Orthorhombic NbMo2Si2Ge from first principles

NbMo2Si2Ge was modelled from HfMo2Si2Ge (Pmn21; itself made from HfMoSi by substitution) by replacing Hf by Nb.

Structure relaxed by PBEsol in the program VASP. Relaxed separately: the machine-learned potential PET-OMat-S.

Computing times, on virtual CPUs of a shared server
Method | k-points | One run
PBEsol (VASP) | 9×4×4 | 5.1 min on 2 CPUs
r2SCAN (VASP) | 9×4×4 | 4.3 min on 4 CPUs
PET-OMat-S | n/a | under 1 s on 1 CPU
One run is the wall time to compute the 12-atom cell from scratch, at fixed geometry with those k-points, plus any analysis of its bands, orbitals and charges, which differs between methods.

The density of states is a broadened average over interpolated bands, and can be 20% or more from the value at the Fermi level itself.

The crystal is orthorhombic (Pmn21). Its primitive cell in extended XYZ format, in Å:
12
Lattice="3.0692 0 0 0 7.2923 0 0 0 8.0779" pbc="T T T"
Si 1.535 3.675 3.135
Si 0 0.422 4.985
Si 1.535 6.871 0.946
Si 0 3.617 7.174
Ge 1.535 5.126 5.206
Ge 0 2.167 1.167
Mo 0 2.909 4.883
Mo 1.535 1.14 3.017
Mo 0 6.152 7.056
Mo 1.535 4.383 0.844
Nb 0 5.861 3.008
Nb 1.535 1.432 7.047

Property | PBEsol | PET-OMat-S
Formation energy (eV/atom) | −0.288 | −0.210
Volume per atom (Å³) | 15.07 | 15.57
Bulk modulus (GPa) | n/a | 176
Density of states within 0.4 eV of E_F (states/eV per atom) | 0.50 | n/a

It has no band gap in PBEsol, and the states at the Fermi level are mainly Mo d and Nb d.

At 0 K, PET-OMat-S finds no imaginary vibration in a supercell of 48 atoms.